Relaxed structures: CeNbO4

Films of CeNbO4 with (001) faces were cut to different thicknesses. Each has the bulk's composition, and bare surfaces. The in-plane lattice was held at the bulk's, and all atoms relaxed.

CeNbO4 (I41/a), spin-polarized, relaxed in PBEsol (VASP):
{"group": "I4_1/a", "origin": 2, "cell": {"a": 5.309, "c": 11.215}, "sites": [["Ce", "4b", 0, 0.25, 0.625], ["Nb", "4a", 0, 0.25, 0.125], ["O", "16f", 0.1742, 0.0059, 0.214]]}

The (001) surface of CeNbO4 (I41/a), 5.6 Å film, spin-polarized, relaxed in PBEsol (VASP):
12
Lattice="5.3086 0 0 0 5.3086 0 0 0 17.8009" pbc="T T F"
O 4.283 1.091 6.616
O 1.026 4.218 6.616
Ce 2.654 2.654 7.472
Nb 0 0 7.663
O 1.303 1.168 8.491
O 4.006 4.14 8.491
O 4.006 1.486 9.31
O 1.303 3.823 9.31
Nb 0 2.654 10.138
Ce 2.654 0 10.329
O 1.026 1.563 11.185
O 4.283 3.745 11.185

The (001) surface of CeNbO4 (I41/a), 11.2 Å film, spin-polarized, relaxed in PBEsol (VASP):
24
Lattice="5.3086 0 0 0 5.3086 0 0 0 23.4083" pbc="T T F"
O 4.318 1.133 6.604
O 0.99 4.175 6.604
Ce 2.654 2.654 7.487
Nb 0 0 7.638
O 1.358 1.07 8.494
O 3.951 4.238 8.494
O 4.044 1.633 9.298
O 1.264 3.675 9.298
Ce 2.654 0 10.309
Nb 0 2.654 10.262
O 0.919 1.372 11.279
O 4.39 3.936 11.279
O 3.573 1.372 12.129
O 1.735 3.936 12.129
Ce 0 0 13.099
Nb 2.654 2.654 13.147
O 1.39 1.633 14.11
O 3.919 3.675 14.11
O 4.012 1.07 14.915
O 1.297 4.238 14.915
Nb 2.654 0 15.77
Ce 0 2.654 15.921
O 1.664 1.133 16.804
O 3.645 4.175 16.804
